Relaxed structures: GeSi3

Biaxial strain was applied to GeSi3 in the (010) plane. Positive strain is tensile. Indices refer to the conventional cell of the ordered crystal (P2/m). On the hexagonal axes of the simpler crystal in which Si and Ge aren't told apart, (010) is of the type {11-20}. The atoms and the rest of the lattice relaxed, so that the only stress is the imposed one.

GeSi3 (P2/m), relaxed in HSE06 (our DFT code):
{"group": "P2/m", "cell": {"a": 6.391, "b": 3.874, "c": 6.696, "beta": 90.01}, "sites": [["Ge", "2m", 0.0656, 0, 0.6711], ["Si", "2m", 0.4432, 0, 0.6678], ["Si", "2n", 0.0648, 0.5, 0.1628], ["Si", "2n", 0.4355, 0.5, 0.1657]]}

GeSi3 (P2/m), relaxed in LDA (GPAW):
{"group": "P2/m", "cell": {"a": 6.349, "b": 3.85, "c": 6.645, "beta": 90.01}, "sites": [["Ge", "2m", 0.0656, 0, 0.671], ["Si", "2m", 0.4431, 0, 0.6677], ["Si", "2n", 0.0651, 0.5, 0.1628], ["Si", "2n", 0.4357, 0.5, 0.1659]]}

GeSi3 (P2/m), relaxed in r2SCAN+rVV10 (our DFT code):
{"group": "P2/m", "cell": {"a": 6.385, "b": 3.865, "c": 6.679, "beta": 90.0}, "sites": [["Ge", "2m", 0.0657, 0, 0.6709], ["Si", "2m", 0.4426, 0, 0.6676], ["Si", "2n", 0.0648, 0.5, 0.1631], ["Si", "2n", 0.4354, 0.5, 0.1659]]}

GeSi3 (P2/m), relaxed in HISS (our DFT code):
{"group": "P2/m", "cell": {"a": 6.369, "b": 3.854, "c": 6.672, "beta": 90.02}, "sites": [["Ge", "2m", 0.0655, 0, 0.6706], ["Si", "2m", 0.4427, 0, 0.6676], ["Si", "2n", 0.0645, 0.5, 0.1631], ["Si", "2n", 0.4355, 0.5, 0.1657]]}

GeSi3 (P2/m), relaxed in optB88-vdW (CP2K):
{"group": "P2/m", "cell": {"a": 6.447, "b": 3.901, "c": 6.742, "beta": 90.0}, "sites": [["Ge", "2m", 0.0663, 0, 0.328], ["Si", "2m", 0.4446, 0, 0.332], ["Si", "2n", 0.0656, 0.5, 0.8383], ["Si", "2n", 0.4349, 0.5, 0.8345]]}

GeSi3 (P2/m), -0.5% biaxial strain in the (010) plane, relaxed in HSE06 (our DFT code):
{"group": "P2/m", "cell": {"a": 6.359, "b": 3.883, "c": 6.663, "beta": 90.01}, "sites": [["Ge", "2m", 0.0654, 0, 0.6714], ["Si", "2m", 0.4434, 0, 0.6681], ["Si", "2n", 0.0646, 0.5, 0.1631], ["Si", "2n", 0.4357, 0.5, 0.1661]]}

GeSi3 (P2/m), -0.5% biaxial strain in the (010) plane, relaxed in PBEsol (our DFT code):
{"group": "P2/m", "cell": {"a": 6.349, "b": 3.88, "c": 6.647, "beta": 90.0}, "sites": [["Ge", "2m", 0.0654, 0, 0.3283], ["Si", "2m", 0.4433, 0, 0.3319], ["Si", "2n", 0.0648, 0.5, 0.8367], ["Si", "2n", 0.436, 0.5, 0.8337]]}

GeSi3 (P2/m), -0.5% biaxial strain in the (010) plane, relaxed in r2SCAN (our DFT code):
{"group": "P2/m", "cell": {"a": 6.364, "b": 3.882, "c": 6.66, "beta": 90.0}, "sites": [["Ge", "2m", 0.0654, 0, 0.6713], ["Si", "2m", 0.4429, 0, 0.668], ["Si", "2n", 0.0646, 0.5, 0.1633], ["Si", "2n", 0.4357, 0.5, 0.1662]]}

GeSi3 (P2/m), -0.5% biaxial strain in the (010) plane, relaxed in r2SCAN+rVV10 (our DFT code):
{"group": "P2/m", "cell": {"a": 6.353, "b": 3.874, "c": 6.645, "beta": 90.0}, "sites": [["Ge", "2m", 0.0655, 0, 0.6713], ["Si", "2m", 0.4428, 0, 0.668], ["Si", "2n", 0.0647, 0.5, 0.1634], ["Si", "2n", 0.4357, 0.5, 0.1663]]}

GeSi3 (P2/m), -0.5% biaxial strain in the (010) plane, relaxed in HISS (our DFT code):
{"group": "P2/m", "cell": {"a": 6.337, "b": 3.862, "c": 6.639, "beta": 90.02}, "sites": [["Ge", "2m", 0.0654, 0, 0.671], ["Si", "2m", 0.4429, 0, 0.6679], ["Si", "2n", 0.0643, 0.5, 0.1635], ["Si", "2n", 0.4357, 0.5, 0.1661]]}

GeSi3 (P2/m), -0.5% biaxial strain in the (010) plane, relaxed in optB88-vdW (CP2K):
{"group": "P2/m", "cell": {"a": 6.415, "b": 3.909, "c": 6.708, "beta": 90.0}, "sites": [["Ge", "2m", 0.0661, 0, 0.3276], ["Si", "2m", 0.4447, 0, 0.3317], ["Si", "2n", 0.0654, 0.5, 0.8379], ["Si", "2n", 0.4352, 0.5, 0.8342]]}

GeSi3 (P2/m), -1% biaxial strain in the (010) plane, relaxed in HSE06 (our DFT code):
{"group": "P2/m", "cell": {"a": 6.327, "b": 3.892, "c": 6.629, "beta": 90.01}, "sites": [["Ge", "2m", 0.0652, 0, 0.6719], ["Si", "2m", 0.4437, 0, 0.6684], ["Si", "2n", 0.0644, 0.5, 0.1635], ["Si", "2n", 0.436, 0.5, 0.1665]]}

GeSi3 (P2/m), -1% biaxial strain in the (010) plane, relaxed in PBEsol (our DFT code):
{"group": "P2/m", "cell": {"a": 6.317, "b": 3.891, "c": 6.614, "beta": 90.0}, "sites": [["Ge", "2m", 0.0651, 0, 0.3278], ["Si", "2m", 0.4435, 0, 0.3315], ["Si", "2n", 0.0647, 0.5, 0.8363], ["Si", "2n", 0.4364, 0.5, 0.8332]]}

GeSi3 (P2/m), -1% biaxial strain in the (010) plane, relaxed in r2SCAN (our DFT code):
{"group": "P2/m", "cell": {"a": 6.332, "b": 3.891, "c": 6.626, "beta": 90.0}, "sites": [["Ge", "2m", 0.0652, 0, 0.6718], ["Si", "2m", 0.4431, 0, 0.6683], ["Si", "2n", 0.0645, 0.5, 0.1637], ["Si", "2n", 0.436, 0.5, 0.1666]]}

GeSi3 (P2/m), -1% biaxial strain in the (010) plane, relaxed in r2SCAN+rVV10 (our DFT code):
{"group": "P2/m", "cell": {"a": 6.321, "b": 3.883, "c": 6.612, "beta": 90.0}, "sites": [["Ge", "2m", 0.0652, 0, 0.6717], ["Si", "2m", 0.443, 0, 0.6683], ["Si", "2n", 0.0645, 0.5, 0.1638], ["Si", "2n", 0.436, 0.5, 0.1667]]}

GeSi3 (P2/m), -1% biaxial strain in the (010) plane, relaxed in HISS (our DFT code):
{"group": "P2/m", "cell": {"a": 6.305, "b": 3.871, "c": 6.605, "beta": 90.02}, "sites": [["Ge", "2m", 0.0652, 0, 0.6713], ["Si", "2m", 0.4431, 0, 0.6683], ["Si", "2n", 0.0641, 0.5, 0.1639], ["Si", "2n", 0.4359, 0.5, 0.1664]]}

GeSi3 (P2/m), -1% biaxial strain in the (010) plane, relaxed in optB88-vdW (CP2K):
{"group": "P2/m", "cell": {"a": 6.383, "b": 3.917, "c": 6.674, "beta": 90.0}, "sites": [["Ge", "2m", 0.0659, 0, 0.3273], ["Si", "2m", 0.4449, 0, 0.3314], ["Si", "2n", 0.0653, 0.5, 0.8376], ["Si", "2n", 0.4355, 0.5, 0.8338]]}

GeSi3 (P2/m), -1.5% biaxial strain in the (010) plane, relaxed in HSE06 (our DFT code):
{"group": "P2/m", "cell": {"a": 6.295, "b": 3.902, "c": 6.596, "beta": 90.01}, "sites": [["Ge", "2m", 0.0649, 0, 0.6723], ["Si", "2m", 0.4439, 0, 0.6688], ["Si", "2n", 0.0642, 0.5, 0.164], ["Si", "2n", 0.4364, 0.5, 0.1669]]}

GeSi3 (P2/m), -1.5% biaxial strain in the (010) plane, relaxed in PBEsol (our DFT code):
{"group": "P2/m", "cell": {"a": 6.285, "b": 3.903, "c": 6.58, "beta": 90.0}, "sites": [["Ge", "2m", 0.0648, 0, 0.3273], ["Si", "2m", 0.4438, 0, 0.331], ["Si", "2n", 0.0645, 0.5, 0.8357], ["Si", "2n", 0.4367, 0.5, 0.8326]]}

GeSi3 (P2/m), -1.5% biaxial strain in the (010) plane, relaxed in r2SCAN (our DFT code):
{"group": "P2/m", "cell": {"a": 6.3, "b": 3.901, "c": 6.593, "beta": 90.0}, "sites": [["Ge", "2m", 0.0649, 0, 0.6722], ["Si", "2m", 0.4433, 0, 0.6687], ["Si", "2n", 0.0643, 0.5, 0.1642], ["Si", "2n", 0.4364, 0.5, 0.1671]]}

GeSi3 (P2/m), -1.5% biaxial strain in the (010) plane, relaxed in LDA (GPAW):
{"group": "P2/m", "cell": {"a": 6.254, "b": 3.884, "c": 6.545, "beta": 90.01}, "sites": [["Ge", "2m", 0.0648, 0, 0.6726], ["Si", "2m", 0.4439, 0, 0.669], ["Si", "2n", 0.0647, 0.5, 0.1642], ["Si", "2n", 0.4368, 0.5, 0.1674]]}

GeSi3 (P2/m), -1.5% biaxial strain in the (010) plane, relaxed in r2SCAN+rVV10 (our DFT code):
{"group": "P2/m", "cell": {"a": 6.289, "b": 3.894, "c": 6.578, "beta": 90.0}, "sites": [["Ge", "2m", 0.0649, 0, 0.6722], ["Si", "2m", 0.4432, 0, 0.6687], ["Si", "2n", 0.0644, 0.5, 0.1643], ["Si", "2n", 0.4364, 0.5, 0.1672]]}

GeSi3 (P2/m), -1.5% biaxial strain in the (010) plane, relaxed in HISS (our DFT code):
{"group": "P2/m", "cell": {"a": 6.273, "b": 3.879, "c": 6.572, "beta": 90.02}, "sites": [["Ge", "2m", 0.065, 0, 0.6717], ["Si", "2m", 0.4434, 0, 0.6686], ["Si", "2n", 0.0639, 0.5, 0.1643], ["Si", "2n", 0.4362, 0.5, 0.1668]]}

GeSi3 (P2/m), -1.5% biaxial strain in the (010) plane, relaxed in optB88-vdW (CP2K):
{"group": "P2/m", "cell": {"a": 6.351, "b": 3.926, "c": 6.641, "beta": 90.0}, "sites": [["Ge", "2m", 0.0657, 0, 0.3269], ["Si", "2m", 0.445, 0, 0.3311], ["Si", "2n", 0.0652, 0.5, 0.8372], ["Si", "2n", 0.4358, 0.5, 0.8334]]}

GeSi3 (P2/m), -1.5% biaxial strain in the (010) plane, other dimensions held, relaxed in HSE06 (our DFT code):
{"group": "P2/m", "cell": {"a": 6.295, "b": 3.874, "c": 6.596, "beta": 90.01}, "sites": [["Ge", "2m", 0.0652, 0, 0.6719], ["Si", "2m", 0.4437, 0, 0.6685], ["Si", "2n", 0.0644, 0.5, 0.1636], ["Si", "2n", 0.4361, 0.5, 0.1666]]}

GeSi3 (P2/m), -1.5% biaxial strain in the (010) plane, other dimensions held, relaxed in PBEsol (our DFT code):
{"group": "P2/m", "cell": {"a": 6.285, "b": 3.87, "c": 6.58, "beta": 90.0}, "sites": [["Ge", "2m", 0.0652, 0, 0.3278], ["Si", "2m", 0.4435, 0, 0.3315], ["Si", "2n", 0.0647, 0.5, 0.8362], ["Si", "2n", 0.4364, 0.5, 0.8331]]}

GeSi3 (P2/m), -1.5% biaxial strain in the (010) plane, other dimensions held, relaxed in r2SCAN (our DFT code):
{"group": "P2/m", "cell": {"a": 6.3, "b": 3.873, "c": 6.593, "beta": 90.0}, "sites": [["Ge", "2m", 0.0652, 0, 0.6718], ["Si", "2m", 0.4431, 0, 0.6684], ["Si", "2n", 0.0645, 0.5, 0.1638], ["Si", "2n", 0.4361, 0.5, 0.1667]]}

GeSi3 (P2/m), -1.5% biaxial strain in the (010) plane, other dimensions held, relaxed in r2SCAN+rVV10 (our DFT code):
{"group": "P2/m", "cell": {"a": 6.289, "b": 3.865, "c": 6.578, "beta": 90.0}, "sites": [["Ge", "2m", 0.0652, 0, 0.6718], ["Si", "2m", 0.443, 0, 0.6683], ["Si", "2n", 0.0645, 0.5, 0.1639], ["Si", "2n", 0.4361, 0.5, 0.1668]]}

GeSi3 (P2/m), -1.5% biaxial strain in the (010) plane, other dimensions held, relaxed in HISS (our DFT code):
{"group": "P2/m", "cell": {"a": 6.273, "b": 3.854, "c": 6.572, "beta": 90.02}, "sites": [["Ge", "2m", 0.0652, 0, 0.6713], ["Si", "2m", 0.4432, 0, 0.6683], ["Si", "2n", 0.0641, 0.5, 0.164], ["Si", "2n", 0.436, 0.5, 0.1665]]}

GeSi3 (P2/m), -1.5% biaxial strain in the (010) plane, other dimensions held, relaxed in optB88-vdW (CP2K):
{"group": "P2/m", "cell": {"a": 6.351, "b": 3.901, "c": 6.641, "beta": 90.0}, "sites": [["Ge", "2m", 0.0659, 0, 0.3272], ["Si", "2m", 0.4449, 0, 0.3314], ["Si", "2n", 0.0653, 0.5, 0.8374], ["Si", "2n", 0.4356, 0.5, 0.8337]]}
